InAlS2 (C2/c)

This crystal was built from InAlSe2 (C2/c) by replacing Se by S.

The geometry is from PBEsol (VASP, 450 eV cutoff) under symmetry constraints. Single-point runs followed with the hybrid HSE12 (VASP). Values from the machine-learned potential PET-OMAD-S follow a separate relaxation.

Computing times, on virtual CPUs of a shared Intel Xeon server
Method | k-points | One run
PBEsol (VASP) | 5×5×6 | 2.1 min on 1 CPU
r2SCAN (VASP) | 5×5×6 | 2.6 min on 2 CPUs
HSE12 (VASP) | 3×3×3 | 3.4 min on 4 CPUs
PET-OMAD-S | n/a | under 1 s on 1 CPU
One run is the wall time to compute the 8-atom cell from scratch, at fixed geometry with those k-points, plus any analysis of its bands, orbitals and charges, which differs between methods.

The formation energy's elemental references include the S8 molecule. The thermal expansion is from quasi-harmonic theory to first order, for the perfect crystal. Against 85 measured crystals, PBEsol's mean coefficient was typically 8% off in insulators and 12% in metals, mostly too low, and one time in ten a quarter off or more. The phonons were computed in supercells, with k-meshes of their own. HSE12 is a refit of the screened hybrid HSE06, with more exact exchange.

Method | Band gap (eV) | Formation energy (eV/atom) | Volume per atom (Å³) | Mean linear thermal expansion coefficient at 300 K (10⁻⁶/K)
PBEsol | 0.36 | −0.799 | 23.23 | 11.5
HSE12 | 1.01 | n/a | n/a | n/a
PET-OMAD-S | n/a | −0.805 | 23.18 | n/a

In PBEsol the gap is indirect; the valence edge is mainly S p and In s; the conduction edge is mainly In p.

At 0 K, PBEsol finds a vibration that is very soft or unstable, though r2SCAN in the program VASP finds no imaginary vibration at the zone centre.

Monoclinic, C2/c (No. 15), with a = 9.813 Å, b = 8.042 Å, c = 5.883 Å, β = 126.8°
Al 4e (0, 0.490, 1/4)
S 8f (0.155, 0.348, 0.145)
In 4e (0, 0.065, 3/4)